Monoclinic In4Ga3BAl2Sb10 from first principles

This crystal was modelled from In2Ga2AlSb5 (Imm2; itself made from GaSb by substitution) by rearranging the Al and Ga atoms into a pattern of space group C2221, then replacing 25% of the Ga by B in an ordered pattern.

How was it computed?
We optimised the atoms and lattice with plane-wave r2SCAN in VASP, keeping the symmetry. We then ran the hybrid HSE06 (VASP) on the result.

Computing times, on virtual CPUs of a shared Intel Xeon server
Method | k-points | One run
r2SCAN (VASP) | 3×3×3 | not given
r2SCAN (GPAW) | 3×3×3 | 74 min on 8 CPUs
HSE06 (VASP) | 2×2×2 | not given
One run is the wall time to compute the 20-atom cell from scratch, at fixed geometry with those k-points, plus any analysis of its bands, orbitals and charges, which differs between methods.

What does the calculation predict?
Property | Method and value
Band gap (eV) | r2SCAN gives 0.35, HSE06 gives 0.71
Formation energy (eV/atom) | r2SCAN gives −0.118
Volume per atom (Å³) | r2SCAN gives 30.15
Harmonic-mean electron mass (m_e) | r2SCAN gives 0.032

In r2SCAN the gap is direct in this ordered cell; the valence edge is mainly Sb p; the conduction edge is mainly Sb s and Ga s. Local-orbital LDA in the program CP2K disagrees on the band gap, giving 0.00 eV. PBEsol+D3 in the program GPAW disagrees on the band gap, giving 0.00 eV.

What is known of its stability?
At 0 K, the machine-learned potential PET-OMat-S finds no imaginary vibration in a supercell of 80 atoms.

Where are the atoms?
The crystal is monoclinic (C2). Its primitive cell in POSCAR format:
In4Ga3BAl2Sb10
1.0
4.3927 4.3979 0
4.4013 -4.3957 0
-2.2006 2.1979 -15.5973
Al B Ga In Sb
2 1 3 4 10
Direct
0 0.6019 0.2037
0.5 0.694 0.3879
0.5 0.1027 0.2053
0 0.1929 0.3858
0.5 0.903 0.8059
0 0.3994 0.7989
0.5 0.5046 0.0092
0 0.0054 0.0108
0 0.7997 0.5994
0.5 0.2952 0.5903
0.2768 0.2854 0.121
0.7232 0.8356 0.121
0.2737 0.9184 0.2889
0.7263 0.3705 0.2889
0.2403 0.4974 0.4838
0.7597 0.9864 0.4838
0.2572 0.1039 0.7057
0.7428 0.6018 0.7057
0.2427 0.6947 0.899
0.7573 0.2043 0.899